Relaxed structures: InGaN2

In InGaN2, one Ga atom in 9 was replaced by Si, Ge or Hg. All runs used one cell of 36 atoms, in which the atoms and the lattice relaxed.

Si substituting for Ga in InGaN2 (P3m1), 1 in 9, relaxed in PBEsol (VASP):
{"group": "R3m", "cell": {"a": 10.034, "c": 16.529}, "sites": [["Ga", "3a", 0, 0, 0.5017], ["Ga", "3a", 0, 0, 0.8343], ["Ga", "18c", 0.001, 0.3369, 0.5022], ["In", "9b", 0.11, 0.2199, 0.0024], ["In", "9b", 0.1103, 0.2205, 0.3338], ["In", "9b", 0.111, 0.2221, 0.6675], ["N", "3a", 0, 0, 0.275], ["N", "3a", 0, 0, 0.6177], ["N", "3a", 0, 0, 0.9501], ["N", "9b", 0.1008, 0.2016, 0.1356], ["N", "9b", 0.1109, 0.2218, 0.7986], ["N", "9b", 0.111, 0.222, 0.4654], ["N", "18c", 0.0012, 0.3334, 0.9516], ["Si", "3a", 0, 0, 0.1689]]}

Ge substituting for Ga in InGaN2 (P3m1), 1 in 9, relaxed in PBEsol (VASP):
{"group": "R3m", "cell": {"a": 10.074, "c": 16.559}, "sites": [["Ga", "3a", 0, 0, 0.502], ["Ga", "3a", 0, 0, 0.8345], ["Ga", "18c", 0.0001, 0.331, 0.8353], ["Ge", "3a", 0, 0, 0.1682], ["In", "9b", 0.1104, 0.5552, 0.0013], ["In", "9b", 0.1107, 0.2214, 0.0008], ["In", "9b", 0.111, 0.222, 0.6678], ["N", "3a", 0, 0, 0.2809], ["N", "3a", 0, 0, 0.6181], ["N", "3a", 0, 0, 0.9507], ["N", "9b", 0.1072, 0.2144, 0.1337], ["N", "9b", 0.1109, 0.2218, 0.7991], ["N", "9b", 0.111, 0.2219, 0.4657], ["N", "18c", 0.0004, 0.3335, 0.9514]]}

Hg substituting for Ga in InGaN2 (P3m1), 1 in 9, spin-polarized, relaxed in PBEsol (VASP):
{"group": "R3m", "cell": {"a": 10.144, "c": 16.566}, "sites": [["Ga", "3a", 0, 0, 0.501], ["Ga", "3a", 0, 0, 0.8347], ["Ga", "18c", 0.0016, 0.331, 0.5014], ["Hg", "3a", 0, 0, 0.1642], ["In", "9b", 0.1077, 0.5539, 0.0033], ["In", "9b", 0.1085, 0.5543, 0.6656], ["In", "9b", 0.111, 0.2221, 0.668], ["N", "3a", 0, 0, 0.2991], ["N", "3a", 0, 0, 0.6184], ["N", "3a", 0, 0, 0.952], ["N", "9b", 0.0812, 0.5406, 0.7941], ["N", "9b", 0.1101, 0.5551, 0.1342], ["N", "9b", 0.1108, 0.5554, 0.4665], ["N", "18c", 0.0016, 0.3343, 0.2845]]}
